Relaxed structures: Sn

The amount of Pb in Sn was varied, by putting it in place of one Sn atom (11-fold site) in cells of 32 and 8 atoms. In each cell the atoms and the lattice relaxed.

Sn (Cmce), relaxed in MS2 (GPAW):
{"group": "Cmce", "cell": {"a": 10.535, "b": 6.337, "c": 6.216}, "sites": [["Sn", "8d", 0.2189, 0, 0], ["Sn", "8f", 0, 0.176, 0.3299]]}

Pb substituting for Sn (11-fold site) in Sn (Cmce), 3.12% Pb, relaxed in PBE (VASP):
32
Lattice="0 6.5093 6.4955 0 -6.5055 6.4914 10.6149 0 0" pbc="T T T"
Sn 0 1.162 2.099
Sn 2.884 0.027 3.224
Sn 7.731 0.027 3.224
Sn 2.411 -3.23 3.267
Sn 8.204 -3.23 3.267
Sn 2.396 3.266 3.266
Sn 8.219 3.266 3.266
Sn 0 -1.15 4.383
Sn 5.307 2.108 4.383
Sn 0 -4.4 5.349
Pb 5.307 -1.203 5.326
Sn 0 2.109 5.347
Sn 5.307 5.348 5.355
Sn 2.874 -3.279 6.525
Sn 7.741 -3.279 6.525
Sn 2.369 0.02 6.503
Sn 8.246 0.02 6.503
Sn 2.912 3.25 6.509
Sn 7.703 3.25 6.509
Sn 2.4 6.501 6.489
Sn 8.215 6.501 6.489
Sn 5.307 -5.352 7.625
Sn 0 -2.082 7.639
Sn 5.307 1.159 7.639
Sn 0 4.407 7.632
Sn 5.307 4.382 8.544
Sn 5.307 -2.108 8.628
Sn 0 1.18 8.607
Sn 2.907 0.007 9.733
Sn 7.708 0.007 9.733
Sn 5.307 2.038 10.841
Sn 0 -1.138 10.875

Pb substituting for Sn (11-fold site) in Sn (Cmce), 12.5% Pb, relaxed in PBE (VASP):
8
Lattice="5.3177 -3.3018 0.0025 5.3177 3.3018 -0.0025 0 -0.0051 6.5125" pbc="T T T"
Sn 2.474 0.013 0.095
Sn 8.161 0.013 0.095
Sn 5.318 1.212 1.106
Sn 5.318 -2.133 2.039
Sn 2.827 0.125 3.306
Sn 7.809 0.125 3.306
Sn 5.318 1.975 4.299
Pb 5.318 -1.346 5.291

Pb substituting for Sn (11-fold site) in Sn (Cmce), 12.5% Pb, relaxed in MS2 (GPAW):
8
Lattice="5.249 -3.2037 -0.0019 5.249 3.2037 0.0019 0 0.0034 6.3012" pbc="T T T"
Sn 2.348 -0.04 0.045
Sn 8.15 -0.04 0.045
Sn 5.249 1.139 1.091
Sn 5.249 -2.084 2.03
Sn 2.869 0.088 3.159
Sn 7.629 0.088 3.159
Sn 5.249 2.034 4.198
Pb 5.249 -1.176 5.178
